Computed properties of SnMgS2 (I4mm)

This crystal was modelled from SnZnS2 (Cm; itself made from InSe by substitution) by replacing Zn by Mg.

How was it computed?
VASP relaxed the cell in PBE+D3(BJ), with PBE PAW potentials (Mg, S, Sn_d), a 450 eV cutoff, Gaussian smearing of 0.02 eV. That geometry also served for the hybrid HSE06@PBE (GPAW) and LDA+SOC (GPAW). A copy was also relaxed with the machine-learned potential MACE-MPA-0+D3(BJ).

Computing times, on virtual CPUs of a shared server
Method | k-points | One run
PBE+D3(BJ) (VASP) | 8×8×7 | not given
LDA+SOC (GPAW) | 8×8×7 | 6.4 min on 2 CPUs
r2SCAN+rVV10 (VASP) | 8×8×7 | not given
HSE06@PBE (GPAW) | 5×5×4 | 6.1 min on 2 CPUs
MACE-MPA-0+D3(BJ) | n/a | under 1 s on 1 CPU
One run is the wall time to compute the 4-atom cell from scratch, at fixed geometry with those k-points, plus any analysis of its bands, orbitals and charges, which differs between methods.

The formation energy's elemental references include the S8 molecule. In PBE+D3(BJ), the conduction edge lies off the points of symmetry and was only roughly located, which at times puts the electron mass 10% or more off. In PBE+D3(BJ), the valence edge lies off the points of symmetry and was only roughly located, which at times puts the hole mass 10% or more off.

Where are the atoms?
The crystal is tetragonal (I4mm). Its primitive cell in POSCAR format:
SnMgS2
1.0
5.9981 -1.9224 0.4039
5.9981 1.9224 0.4039
-1.4714 0 3.5521
S Mg Sn
2 1 1
Direct
0.6446 0.6446 0.6446
0.3483 0.3483 0.3483
0.135 0.135 0.135
0.8721 0.8721 0.8721

What is known of its stability?
At 0 K, PBE+D3(BJ) finds no imaginary vibration at the zone centre.

What does the calculation predict?
Property | Method and value
Band gap (eV) | PBE+D3(BJ) gives 1.21, HSE06@PBE gives 1.71, LDA+SOC gives 1.09
Formation energy (eV/atom) | PBE+D3(BJ) gives −0.917, MACE-MPA-0+D3(BJ) gives −0.904
Volume per atom (Å³) | PBE+D3(BJ) gives 21.05, MACE-MPA-0+D3(BJ) gives 20.95
Mean static permittivity | PBE+D3(BJ) gives 74.4
Bulk modulus (GPa) | PBE+D3(BJ) gives 56, MACE-MPA-0+D3(BJ) gives 59
Harmonic-mean electron mass (m_e) | PBE+D3(BJ) gives 0.628
Harmonic-mean hole mass (m_e) | PBE+D3(BJ) gives 0.34, LDA+SOC gives 0.32

In PBE+D3(BJ) the gap is indirect; the valence edge is mainly S p and Sn s.